Computed properties of LiSbTe2 (R-3m)

LiSbTe2 was modelled from LiSbSe2 (R-3m; itself made from MgS by substitution) by replacing Se by Te.

How was it computed?
Structure relaxed by PBEsol in the program Quantum ESPRESSO. Also run on that structure: G0W0@PBE (VASP). Relaxed separately: the machine-learned potential PET-MAD-S 1.6.

Computing times, on virtual CPUs of a shared server
Method | k-points | One run
PBEsol (Quantum ESPRESSO) | 9×9×9 | 2.5 min on 1 CPU
r2SCAN+D3(BJ) (VASP) | 9×9×9 | not given
HSE06@PBE (GPAW) | 5×5×5 | not given
G0W0@PBE (VASP) | 4×4×4 | not given
PET-MAD-S 1.6 | n/a | under 1 s on 1 CPU
One run is the wall time to compute the 4-atom cell from scratch, at fixed geometry with those k-points, plus any analysis of its bands, orbitals and charges, which differs between methods.

The G0W0@PBE gap is rough, as its k-mesh is coarse. Spin-orbit coupling is left out of the properties listed below, though the crystal holds Te.

Where are the atoms?
The crystal is trigonal (R-3m). Its primitive cell in extended XYZ format, in Å:
4
Lattice="-4.2736 0 0 2.1368 -3.701 0 2.1368 1.2337 6.916" pbc="T T T"
Li 0 0 0
Te 0 -2.467 1.657
Te 0 0 5.259
Sb 2.137 -1.234 3.458

Li has 6 Te at 2.97 Å; Sb has 6 Te at 3.05 Å.

What does the calculation predict?
Property | PBEsol | G0W0@PBE | PET-MAD-S 1.6
Band gap (eV) | 0.67 | 1.07 | n/a
Formation energy (eV/atom) | −0.439 | n/a | −0.513
Volume per atom (Å³) | 27.35 | n/a | 28.28
Bulk modulus (GPa) | 35 | n/a | 30
Harmonic-mean electron mass (m_e) | 0.147 | n/a | n/a

In PBEsol the gap is indirect; the valence edge is mainly Te p; the conduction edge is mainly Sb p and Te s.

What has been measured?
A sample of this composition has been made, with a cell that fits Fm-3m (Evain et al., 1992).

What is known of its stability?
At 0 K, PBEsol finds no imaginary vibration at the zone centre.